Computed properties of CsK3H4O4 (P1)

This crystal was modelled from RbHO (Cmc21) by replacing Rb by K, then replacing 25% of the K by Cs in an ordered pattern.

Method
Our DFT code relaxed the cell in r2SCAN, with our DFT code's soft PAW datasets, plane waves to 500 eV, Gaussian smearing of 0.02 eV. That geometry also served for the hybrid HSE06 (our DFT code). A copy was also relaxed with PBEsol (our DFT code).

Computing times, on virtual CPUs of a shared AMD EPYC server
Method | k-points | One run
r2SCAN (our DFT code) | 5×5×5 | 1.8 min on 1 CPU
PBEsol (our DFT code) | 5×5×5 | 60 s on 1 CPU
r2SCAN+D3(BJ) (our DFT code) | 5×5×5 | 57 s on 1 CPU
TASK (VASP) | 5×5×5 | not given
DD-RSH-CAM (VASP) | 3×3×3 | not given
HSE06 (our DFT code) | 3×3×3 | 61 s on 1 CPU
HSE06+BSE (VASP) | 4×4×4 | not given
One run is the wall time to compute the 12-atom cell from scratch, at fixed geometry with those k-points, plus any analysis of its bands, orbitals and charges, which differs between methods. One run of DD-RSH-CAM (VASP) leaves out the run for its permittivity. The time of a method with +BSE in its name includes its semilocal bands and screening, but not the run whose gap it borrows.

Structure
The crystal is triclinic (P1). Its primitive cell in extended XYZ format, in Å:
12
Lattice="-2.2107 -5.4833 -0.0222 -4.0822 -0.1483 -4.1388 4.0553 0.1246 -4.1123" pbc="T T T"
H -2.098 -0.318 -2.665
H 2.021 -0.484 -2.52
H -0.158 -4.999 -4.612
H -4.241 -5.23 -4.77
O -2.292 -0.969 -1.968
O -2.206 -1.424 -6.116
O -4.025 -4.501 -4.17
O 0.067 -4.375 -3.901
Cs -2.17 -3.85 -2.09
K -2.147 -4.04 -6.232
K -4.207 -1.637 -4.201
K -0.1 -1.483 -4.148

Properties
Band gap (eV): r2SCAN gives 4.27, HSE06 gives 5.26, PBEsol gives 3.68
Formation energy (eV/atom): r2SCAN gives −1.409, PBEsol gives −1.362
Volume per atom (Å³): r2SCAN gives 15.13, PBEsol gives 14.52
Mean static permittivity: r2SCAN gives 9.7, PBEsol gives 10.6

In r2SCAN the gap is direct in this ordered cell; the valence edge is mainly O p. The hybrid DD-RSH-CAM in the program VASP disagrees on the band gap, giving 7.98 eV. TASK in the program VASP disagrees on the band gap, giving 6.89 eV. Excitons were added by the Bethe-Salpeter equation (HSE06+BSE, in VASP), on PBEsol bands moved rigidly to the gap of HSE06. The equation's k-mesh and limited bands can put its refractive index 5% off, or 10% near the absorption edge. HSE06's gap is often 1 to 3 eV too narrow in a wide-gap crystal, and about 1 eV in a thin film, which puts the excitons too low by as much, and an index up to 15% too high. In HSE06+BSE, the mean refractive index at 589 nm is 1.73.

Stability
At 0 K, r2SCAN finds no imaginary vibration at the zone centre. Its r2SCAN energy of mixing from KHO and CsHO in the Cmc21 structure is +22 meV/atom.